Relaxed structures: NbTi3Si2Ge2

The amount of Sb in NbTi3Si2Ge2 was varied, by putting it in place of one Si atom in cells of 32 and 16 atoms. In each cell the atoms and the lattice relaxed.

Sb substituting for Si in NbTi3Si2Ge2 (Pmmm), 12.5% Sb, relaxed in PBEsol (VASP):
{"group": "Fmm2", "cell": {"a": 9.134, "b": 14.446, "c": 15.067}, "sites": [["Ge", "16e", 0.2232, 0.1246, 0.4036], ["Ge", "16e", 0.2491, 0.1271, 0.1478], ["Nb", "8b", 0.25, 0.25, 0.2788], ["Nb", "8d", 0.2476, 0, 0.2747], ["Sb", "4a", 0, 0, 0.8994], ["Si", "4a", 0, 0, 0.1487], ["Si", "4a", 0, 0, 0.4011], ["Si", "4a", 0, 0, 0.6514], ["Si", "8c", 0, 0.249, 0.9004], ["Si", "8c", 0, 0.2493, 0.1495], ["Ti", "8b", 0.25, 0.25, 0.0225], ["Ti", "8c", 0, 0.1244, 0.2705], ["Ti", "8c", 0, 0.1245, 0.5306], ["Ti", "8c", 0, 0.129, 0.0304], ["Ti", "8c", 0, 0.1302, 0.7686], ["Ti", "8d", 0.2481, 0, 0.5268]]}

Sb substituting for Si in NbTi3Si2Ge2 (Pmmm), 25% Sb, relaxed in PBEsol (VASP):
16
Lattice="0 4.6272 -3.6345 0 4.6272 3.6345 7.5388 0 0" pbc="T T T"
Ti 3.872 6.706 -1.871
Ti 7.423 6.706 -1.874
Ge 1.938 4.392 -1.817
Ge 5.616 4.392 -1.817
Si 1.874 2.079 0
Si 5.643 2.079 0
Nb 0.004 4.363 0
Ti 3.778 4.368 0
Sb 1.885 6.706 0
Si 5.646 6.706 0
Nb 0.004 9.049 0
Ti 3.778 9.044 0
Ge 1.938 4.392 1.817
Ge 5.616 4.392 1.817
Ti 3.872 6.706 1.871
Ti 7.423 6.706 1.874
